Tetragonal Au2AgIn from first principles

This crystal was built from Au2AgZn (Pmmm) by replacing Zn by In.

We optimised the atoms and lattice with plane-wave r2SCAN in our DFT code, keeping the symmetry. For comparison we relaxed it with the hybrid HSE06 (our DFT code).

Computing times, on virtual CPUs of a shared Intel Xeon server
Method | k-points | One run
r2SCAN (our DFT code) | 12×12×5 | 53 s on 1 CPU
r2SCAN+D3(BJ) (our DFT code) | 12×12×5 | 43 s on 1 CPU
HSE06 (our DFT code) | 10×10×4 | 69 s on 4 CPUs
HSE12s (our DFT code) | 10×10×4 | 60 s on 4 CPUs
One run is the wall time to compute the 4-atom cell from scratch, at fixed geometry with those k-points, plus any analysis of its bands, orbitals and charges, which differs between methods.

The cell's proportions changed by 55% as it relaxed. The plasma energy is the unscreened one, from the bands' slopes on the Fermi surface, which was sampled on a fine grid of its own, and not on the k-mesh. It is not the plasmon's energy, which is shifted by transitions between bands. Among metals that have been measured, Drude fits to optical data mostly come within 10% of such values for simple and noble metals. They are up to about 40% lower for transition metals and their compounds, and lower still for strongly correlated ones. The mean over directions is a root mean square. Spin-orbit coupling can matter with Au: in tests on metals with 5d elements, it lowered the plasma energy by 5% typically and 17% at most. The product ρλ of resistivity and mean free path follows from the Fermi surface alone, which was sampled on a fine grid of its own, and not on the k-mesh. It assumes one mean free path λ for all electrons, and gives neither ρ nor λ by itself. The smaller it is, the less resistivity a thin film's or wire's surfaces add. As a guide to real films it is rough: among metals that have been measured, fits to resistivity against thickness match it for some, and are larger for most, at times tenfold. The mean over directions is a harmonic one. Spin-orbit coupling can matter with Au: in tests on W and Pt, it raised ρλ by 10 to 25%. HSE06 tends to make a metal's bands too wide and its moments too large, so a GGA is often nearer to measurement.

The crystal is tetragonal (P4/mmm). Its primitive cell in fractional coordinates:
a, b, c = 3.616, 3.616, 5.758 Å; α, β, γ = 90°, 90°, 90°
In 0 0 0.5
Ag 0 0 0
Au 0.5 0.5 0.2466
Au 0.5 0.5 0.7534

At 0 K, PBEsol in our DFT code finds an imaginary vibration in a supercell of 128 atoms, which may only come from too few k-points, though PBEsol in the program VASP finds no imaginary vibration at the zone centre.

Method | Formation energy (eV/atom) | Volume per atom (Å³) | Drude plasma energy (mean over directions), in eV | Resistivity times mean free path, ρλ (mean over directions), in 10⁻¹⁶ Ω m²
r2SCAN | −0.131 | 18.82 | 8.55 | 8.87
HSE06 | −0.130 | 18.83 | n/a | n/a

It has no band gap in r2SCAN. It has none in HSE06 or HSE12s either.